LiH4CoO4 (P-1)

This crystal was modelled from CuH4NiO4 (P-1; itself made from H2NiO2 by substitution) by replacing Ni by Co, then replacing Cu by Li.

Method
Structure relaxed by rVV10 in a DFT program. Also run on that structure: the hybrid HSE06 and r2SCAN+rVV10.

Computing times, on virtual CPUs of a shared Intel Xeon (Granite Rapids) server
Method | k-points | One run
rVV10 | 9×7×6 | 59 s on 1 CPU
r2SCAN+rVV10 | 9×7×6 | 47 s on 1 CPU
HSE06 | 5×4×3 | 3 min on 1 CPU
One run is the wall time to compute the 10-atom cell from scratch, at fixed geometry with those k-points, plus any analysis of its bands, orbitals and charges, which differs between methods.

An atom moved by 1.4 Å as the cell relaxed, so its bonds may not be those that it was built with. The cell's proportions changed by 90% as it relaxed. The HSE06 k-mesh misses a band edge, which was reached by a step of 0.17 eV along the rVV10 bands. The properties listed below are for a state with no moment on Co. The geometry comes from the rVV10 functional, which tends to make lattice constants too large, by up to about 3%.

Structure
data_LiH4CoO4
_symmetry_space_group_name_H-M 'P-1'
_symmetry_Int_Tables_number 2
_cell_length_a 2.862
_cell_length_b 5.008
_cell_length_c 5.148
_cell_angle_alpha 86.33
_cell_angle_beta 86.75
_cell_angle_gamma 77.34
loop_
_atom_site_label
_atom_site_fract_x
_atom_site_fract_y
_atom_site_fract_z
H1 0.2161 0.3521 0.7074
H2 0.336 0.357 0.1892
O1 0.1001 0.6917 0.2532
O2 0.4237 0.1503 0.2041
Co1 0 0 0
Li1 0 0 0.5

Properties
Property | Method and value
Band gap (eV) | rVV10 gives 1.18, HSE06 gives 4.36, r2SCAN+rVV10 gives 1.95
Formation energy (eV/atom) | rVV10 gives −1.283
Volume per atom (Å³) | rVV10 gives 7.18
Harmonic-mean electron mass (m_e) | r2SCAN+rVV10 gives 1.110

In rVV10 the gap is direct; the valence edge is mainly Co d; the conduction edge is mainly Co d.